Relaxed structures: InSb3SeTe5

In InSb3SeTe5, every In atom was replaced by Sc, Ga or Bi. Each began in the structure of InSb3SeTe5, and the atoms and the lattice relaxed within its symmetry.

InSb3SeTe5 (Pm), relaxed in r2SCAN+D3(BJ) (our DFT code):
{"group": "Pm", "cell": {"a": 7.32, "b": 4.231, "c": 10.434, "beta": 102.59}, "sites": [["In", "1a", 0.6166, 0, 0.8181], ["Sb", "1a", 0.3983, 0, 0.1971], ["Sb", "1b", 0.094, 0.5, 0.8116], ["Sb", "1b", 0.8944, 0.5, 0.1702], ["Se", "1a", 0.9854, 0, 0.9948], ["Te", "1a", 0.2211, 0, 0.6551], ["Te", "1a", 0.7823, 0, 0.3454], ["Te", "1b", 0.2831, 0.5, 0.3591], ["Te", "1b", 0.5073, 0.5, 0.9948], ["Te", "1b", 0.7174, 0.5, 0.6539]]}

InSb3SeTe5 (Pm), relaxed in rVV10 (our DFT code):
{"group": "Pm", "cell": {"a": 7.507, "b": 4.337, "c": 10.328, "beta": 102.89}, "sites": [["In", "1a", 0.609, 0, 0.8082], ["Sb", "1a", 0.3962, 0, 0.1985], ["Sb", "1b", 0.0935, 0.5, 0.8096], ["Sb", "1b", 0.8976, 0.5, 0.1794], ["Se", "1a", 0.9931, 0, 0.9985], ["Te", "1a", 0.2145, 0, 0.6444], ["Te", "1a", 0.7839, 0, 0.3563], ["Te", "1b", 0.2856, 0.5, 0.3674], ["Te", "1b", 0.5092, 0.5, 0.9939], ["Te", "1b", 0.7174, 0.5, 0.6439]]}

InSb3SeTe5 (Pm), relaxed in vdW-DF3-opt2 (Quantum ESPRESSO):
{"group": "Pm", "cell": {"a": 7.372, "b": 4.273, "c": 10.166, "beta": 102.86}, "sites": [["In", "1a", 0.6097, 0, 0.8082], ["Sb", "1a", 0.3953, 0, 0.1967], ["Sb", "1b", 0.094, 0.5, 0.8109], ["Sb", "1b", 0.8986, 0.5, 0.1799], ["Se", "1a", 0.9926, 0, 0.9977], ["Te", "1a", 0.2143, 0, 0.6432], ["Te", "1a", 0.7848, 0, 0.3578], ["Te", "1b", 0.2864, 0.5, 0.3696], ["Te", "1b", 0.5081, 0.5, 0.994], ["Te", "1b", 0.7161, 0.5, 0.642]]}

InSb3SeTe5 (Pm), relaxed in r2SCAN+D4+SOC (our DFT code):
{"group": "Pm", "cell": {"a": 7.341, "b": 4.239, "c": 10.51, "beta": 102.46}, "sites": [["In", "1a", 0.6177, 0, 0.8199], ["Sb", "1a", 0.399, 0, 0.1978], ["Sb", "1b", 0.0937, 0.5, 0.8115], ["Sb", "1b", 0.8932, 0.5, 0.1681], ["Se", "1a", 0.9849, 0, 0.9946], ["Te", "1a", 0.2222, 0, 0.6568], ["Te", "1a", 0.7818, 0, 0.3435], ["Te", "1b", 0.2822, 0.5, 0.3574], ["Te", "1b", 0.5075, 0.5, 0.9945], ["Te", "1b", 0.7178, 0.5, 0.6558]]}

InSb3SeTe5 (Pm), relaxed in HSE06+D3(BJ) (our DFT code):
{"group": "Pm", "cell": {"a": 7.194, "b": 4.166, "c": 10.003, "beta": 102.95}, "sites": [["In", "1a", 0.613, 0, 0.8115], ["Sb", "1a", 0.3977, 0, 0.2001], ["Sb", "1b", 0.0925, 0.5, 0.8089], ["Sb", "1b", 0.8976, 0.5, 0.1766], ["Se", "1a", 0.9899, 0, 0.996], ["Te", "1a", 0.2151, 0, 0.644], ["Te", "1a", 0.7868, 0, 0.3564], ["Te", "1b", 0.2866, 0.5, 0.3704], ["Te", "1b", 0.5068, 0.5, 0.9942], ["Te", "1b", 0.714, 0.5, 0.6418]]}

InSb3SeTe5 (Pm), relaxed in LDA (CP2K):
{"group": "Pm", "cell": {"a": 7.287, "b": 4.223, "c": 9.999, "beta": 103.05}, "sites": [["In", "1a", 0.6104, 0, 0.8081], ["Sb", "1a", 0.3947, 0, 0.1954], ["Sb", "1b", 0.0941, 0.5, 0.8121], ["Sb", "1b", 0.8992, 0.5, 0.1802], ["Se", "1a", 0.9914, 0, 0.997], ["Te", "1a", 0.2152, 0, 0.6435], ["Te", "1a", 0.7856, 0, 0.3587], ["Te", "1b", 0.2866, 0.5, 0.3703], ["Te", "1b", 0.5079, 0.5, 0.9932], ["Te", "1b", 0.715, 0.5, 0.6414]]}

ScSb3SeTe5 (Pm), relaxed in r2SCAN+D3(BJ) (our DFT code):
{"group": "Pm", "cell": {"a": 7.32, "b": 4.184, "c": 10.546, "beta": 103.23}, "sites": [["Sb", "1a", 0.4008, 0, 0.2039], ["Sb", "1b", 0.088, 0.5, 0.8025], ["Sb", "1b", 0.8876, 0.5, 0.1657], ["Sc", "1a", 0.6292, 0, 0.8292], ["Se", "1a", 0.9734, 0, 0.9872], ["Te", "1a", 0.2353, 0, 0.6597], ["Te", "1a", 0.7873, 0, 0.3437], ["Te", "1b", 0.2833, 0.5, 0.3607], ["Te", "1b", 0.5059, 0.5, 0.991], ["Te", "1b", 0.7093, 0.5, 0.6564]]}

ScSb3SeTe5 (Pm), relaxed in rVV10 (our DFT code):
{"group": "Pm", "cell": {"a": 7.472, "b": 4.273, "c": 10.5, "beta": 103.68}, "sites": [["Sb", "1a", 0.4008, 0, 0.2049], ["Sb", "1b", 0.087, 0.5, 0.798], ["Sb", "1b", 0.8893, 0.5, 0.1733], ["Sc", "1a", 0.6305, 0, 0.8265], ["Se", "1a", 0.9732, 0, 0.9867], ["Te", "1a", 0.2356, 0, 0.6524], ["Te", "1a", 0.7892, 0, 0.3534], ["Te", "1b", 0.2849, 0.5, 0.3664], ["Te", "1b", 0.5062, 0.5, 0.988], ["Te", "1b", 0.7035, 0.5, 0.6503]]}

ScSb3SeTe5 (Pm), relaxed in HSE06+D3(BJ) (our DFT code):
{"group": "Pm", "cell": {"a": 7.181, "b": 4.115, "c": 10.135, "beta": 103.59}, "sites": [["Sb", "1a", 0.4, 0, 0.2069], ["Sb", "1b", 0.0865, 0.5, 0.7998], ["Sb", "1b", 0.8906, 0.5, 0.1719], ["Sc", "1a", 0.6273, 0, 0.8242], ["Se", "1a", 0.9783, 0, 0.9873], ["Te", "1a", 0.2324, 0, 0.6497], ["Te", "1a", 0.7915, 0, 0.3544], ["Te", "1b", 0.2855, 0.5, 0.3717], ["Te", "1b", 0.5036, 0.5, 0.99], ["Te", "1b", 0.7042, 0.5, 0.6441]]}

ScSb3SeTe5 (Pm), relaxed in LDA (CP2K):
{"group": "Pm", "cell": {"a": 7.255, "b": 4.158, "c": 10.177, "beta": 103.76}, "sites": [["Sb", "1a", 0.4, 0, 0.2009], ["Sb", "1b", 0.0864, 0.5, 0.8026], ["Sb", "1b", 0.893, 0.5, 0.1748], ["Sc", "1a", 0.6278, 0, 0.824], ["Se", "1a", 0.9758, 0, 0.9868], ["Te", "1a", 0.235, 0, 0.6523], ["Te", "1a", 0.7917, 0, 0.3557], ["Te", "1b", 0.2855, 0.5, 0.368], ["Te", "1b", 0.5043, 0.5, 0.9875], ["Te", "1b", 0.7005, 0.5, 0.6475]]}

GaSb3SeTe5 (Pm), relaxed in r2SCAN+D3(BJ) (our DFT code):
{"group": "Pm", "cell": {"a": 7.285, "b": 4.139, "c": 10.384, "beta": 101.08}, "sites": [["Ga", "1a", 0.5613, 0, 0.7877], ["Sb", "1a", 0.3876, 0, 0.176], ["Sb", "1b", 0.0988, 0.5, 0.8276], ["Sb", "1b", 0.9038, 0.5, 0.1906], ["Se", "1a", 0.025, 0, 0.0129], ["Te", "1a", 0.2113, 0, 0.6495], ["Te", "1a", 0.781, 0, 0.3554], ["Te", "1b", 0.2891, 0.5, 0.3529], ["Te", "1b", 0.5253, 0.5, 0.9799], ["Te", "1b", 0.7167, 0.5, 0.6674]]}

GaSb3SeTe5 (Pm), relaxed in rVV10 (our DFT code):
{"group": "Pm", "cell": {"a": 7.471, "b": 4.254, "c": 10.303, "beta": 101.41}, "sites": [["Ga", "1a", 0.5596, 0, 0.7793], ["Sb", "1a", 0.3876, 0, 0.1799], ["Sb", "1b", 0.0977, 0.5, 0.8231], ["Sb", "1b", 0.9049, 0.5, 0.1984], ["Se", "1a", 0.0264, 0, 0.0133], ["Te", "1a", 0.2066, 0, 0.6391], ["Te", "1a", 0.7831, 0, 0.3665], ["Te", "1b", 0.2915, 0.5, 0.3623], ["Te", "1b", 0.5259, 0.5, 0.9807], ["Te", "1b", 0.7168, 0.5, 0.6574]]}

GaSb3SeTe5 (Pm), relaxed in HSE06+D3(BJ) (our DFT code):
{"group": "Pm", "cell": {"a": 7.15, "b": 4.075, "c": 9.958, "beta": 101.58}, "sites": [["Ga", "1a", 0.5659, 0, 0.7853], ["Sb", "1a", 0.3893, 0, 0.1811], ["Sb", "1b", 0.0973, 0.5, 0.8226], ["Sb", "1b", 0.9041, 0.5, 0.1941], ["Se", "1a", 0.0174, 0, 0.0109], ["Te", "1a", 0.2089, 0, 0.6388], ["Te", "1a", 0.7816, 0, 0.3659], ["Te", "1b", 0.2937, 0.5, 0.3654], ["Te", "1b", 0.5263, 0.5, 0.9802], ["Te", "1b", 0.7155, 0.5, 0.6558]]}

GaSb3SeTe5 (Pm), relaxed in LDA (CP2K):
{"group": "Pm", "cell": {"a": 7.26, "b": 4.12, "c": 9.984, "beta": 101.59}, "sites": [["Ga", "1a", 0.5649, 0, 0.7829], ["Sb", "1a", 0.3899, 0, 0.1804], ["Sb", "1b", 0.0984, 0.5, 0.8233], ["Sb", "1b", 0.9052, 0.5, 0.1946], ["Se", "1a", 0.0208, 0, 0.012], ["Te", "1a", 0.2098, 0, 0.6379], ["Te", "1a", 0.781, 0, 0.3673], ["Te", "1b", 0.2908, 0.5, 0.3661], ["Te", "1b", 0.5238, 0.5, 0.9802], ["Te", "1b", 0.7155, 0.5, 0.6553]]}

BiSb3SeTe5 (Pm), relaxed in rVV10 (our DFT code):
{"group": "Pm", "cell": {"a": 7.562, "b": 4.369, "c": 10.503, "beta": 103.75}, "sites": [["Bi", "1a", 0.6137, 0, 0.8096], ["Sb", "1a", 0.3949, 0, 0.2001], ["Sb", "1b", 0.0956, 0.5, 0.8113], ["Sb", "1b", 0.9002, 0.5, 0.1805], ["Se", "1a", 0.9996, 0, 0.0005], ["Te", "1a", 0.2075, 0, 0.6454], ["Te", "1a", 0.7872, 0, 0.3509], ["Te", "1b", 0.2844, 0.5, 0.3678], ["Te", "1b", 0.4974, 0.5, 0.0041], ["Te", "1b", 0.7194, 0.5, 0.63]]}

BiSb3SeTe5 (Pm), relaxed in vdW-DF3-opt2 (Quantum ESPRESSO):
{"group": "Pm", "cell": {"a": 7.437, "b": 4.299, "c": 10.358, "beta": 103.72}, "sites": [["Bi", "1a", 0.6131, 0, 0.8088], ["Sb", "1a", 0.3932, 0, 0.1985], ["Sb", "1b", 0.0958, 0.5, 0.8136], ["Sb", "1b", 0.9009, 0.5, 0.1804], ["Se", "1a", 0.0012, 0, 0.0008], ["Te", "1a", 0.2069, 0, 0.645], ["Te", "1a", 0.7877, 0, 0.3515], ["Te", "1b", 0.285, 0.5, 0.3695], ["Te", "1b", 0.4973, 0.5, 0.004], ["Te", "1b", 0.719, 0.5, 0.6279]]}

BiSb3SeTe5 (Pm), relaxed in r2SCAN+D4+SOC (our DFT code):
{"group": "Pm", "cell": {"a": 7.401, "b": 4.274, "c": 10.61, "beta": 103.38}, "sites": [["Bi", "1a", 0.6128, 0, 0.8114], ["Sb", "1a", 0.3922, 0, 0.1933], ["Sb", "1b", 0.097, 0.5, 0.8194], ["Sb", "1b", 0.9, 0.5, 0.176], ["Se", "1a", 0.0027, 0, 0.0023], ["Te", "1a", 0.2065, 0, 0.6557], ["Te", "1a", 0.7847, 0, 0.3412], ["Te", "1b", 0.2822, 0.5, 0.3583], ["Te", "1b", 0.4972, 0.5, 0.0049], ["Te", "1b", 0.7246, 0.5, 0.6375]]}

BiSb3SeTe5 (Pm), relaxed in HSE06+D3(BJ) (our DFT code):
{"group": "Pm", "cell": {"a": 7.27, "b": 4.188, "c": 10.151, "beta": 103.8}, "sites": [["Bi", "1a", 0.614, 0, 0.809], ["Sb", "1a", 0.3938, 0, 0.2001], ["Sb", "1b", 0.0947, 0.5, 0.8128], ["Sb", "1b", 0.9012, 0.5, 0.1801], ["Se", "1a", 0.0022, 0, 0.0012], ["Te", "1a", 0.206, 0, 0.644], ["Te", "1a", 0.7883, 0, 0.3521], ["Te", "1b", 0.2855, 0.5, 0.3711], ["Te", "1b", 0.4963, 0.5, 0.0044], ["Te", "1b", 0.718, 0.5, 0.6253]]}

BiSb3SeTe5 (Pm), relaxed in LDA (CP2K):
{"group": "Pm", "cell": {"a": 7.355, "b": 4.252, "c": 10.181, "beta": 103.78}, "sites": [["Bi", "1a", 0.6121, 0, 0.8074], ["Sb", "1a", 0.3918, 0, 0.1972], ["Sb", "1b", 0.0963, 0.5, 0.8155], ["Sb", "1b", 0.9018, 0.5, 0.1807], ["Se", "1a", 0.0025, 0, 0.0014], ["Te", "1a", 0.2063, 0, 0.6445], ["Te", "1a", 0.7878, 0, 0.3524], ["Te", "1b", 0.2853, 0.5, 0.3704], ["Te", "1b", 0.4972, 0.5, 0.004], ["Te", "1b", 0.7189, 0.5, 0.6265]]}

BiSb3SeTe5 (Pm), held on the lattice of InSb3SeTe5, relaxed in r2SCAN+D3(BJ) (our DFT code):
{"group": "Pm", "cell": {"a": 7.319, "b": 4.23, "c": 10.438, "beta": 102.57}, "sites": [["Bi", "1a", 0.6169, 0, 0.812], ["Sb", "1a", 0.3908, 0, 0.1977], ["Sb", "1b", 0.0982, 0.5, 0.8157], ["Sb", "1b", 0.8967, 0.5, 0.1759], ["Se", "1a", 0.0006, 0, 0.0004], ["Te", "1a", 0.2133, 0, 0.6512], ["Te", "1a", 0.781, 0, 0.3448], ["Te", "1b", 0.2781, 0.5, 0.364], ["Te", "1b", 0.4972, 0.5, 0.0046], ["Te", "1b", 0.7272, 0.5, 0.6337]]}

BiSb3SeTe5 (Pm), held on the lattice of InSb3SeTe5, relaxed in rVV10 (our DFT code):
{"group": "Pm", "cell": {"a": 7.506, "b": 4.337, "c": 10.328, "beta": 102.89}, "sites": [["Bi", "1a", 0.6153, 0, 0.8076], ["Sb", "1a", 0.3918, 0, 0.2015], ["Sb", "1b", 0.0977, 0.5, 0.811], ["Sb", "1b", 0.8985, 0.5, 0.1816], ["Se", "1a", 0.0008, 0, 0.0003], ["Te", "1a", 0.2117, 0, 0.6421], ["Te", "1a", 0.7833, 0, 0.3538], ["Te", "1b", 0.2799, 0.5, 0.3721], ["Te", "1b", 0.4971, 0.5, 0.0043], ["Te", "1b", 0.7239, 0.5, 0.6258]]}

BiSb3SeTe5 (Pm), held on the lattice of InSb3SeTe5, relaxed in HSE06+D3(BJ) (our DFT code):
{"group": "Pm", "cell": {"a": 7.195, "b": 4.167, "c": 10.005, "beta": 102.94}, "sites": [["Bi", "1a", 0.6136, 0, 0.8065], ["Sb", "1a", 0.3904, 0, 0.2005], ["Sb", "1b", 0.0956, 0.5, 0.8125], ["Sb", "1b", 0.9001, 0.5, 0.1811], ["Se", "1a", 0.0026, 0, 0.0009], ["Te", "1a", 0.2081, 0, 0.6408], ["Te", "1a", 0.785, 0, 0.3545], ["Te", "1b", 0.2842, 0.5, 0.3755], ["Te", "1b", 0.4977, 0.5, 0.0053], ["Te", "1b", 0.7228, 0.5, 0.6223]]}

BiSb3SeTe5 (Pm), held on the lattice of InSb3SeTe5, relaxed in LDA (CP2K):
{"group": "Pm", "cell": {"a": 7.287, "b": 4.223, "c": 10.0, "beta": 103.07}, "sites": [["Bi", "1a", 0.6135, 0, 0.8054], ["Sb", "1a", 0.3896, 0, 0.1991], ["Sb", "1b", 0.0977, 0.5, 0.8146], ["Sb", "1b", 0.9008, 0.5, 0.1819], ["Se", "1a", 0.0033, 0, 0.0014], ["Te", "1a", 0.2089, 0, 0.6405], ["Te", "1a", 0.7854, 0, 0.3559], ["Te", "1b", 0.2823, 0.5, 0.3754], ["Te", "1b", 0.4969, 0.5, 0.0042], ["Te", "1b", 0.7216, 0.5, 0.6217]]}
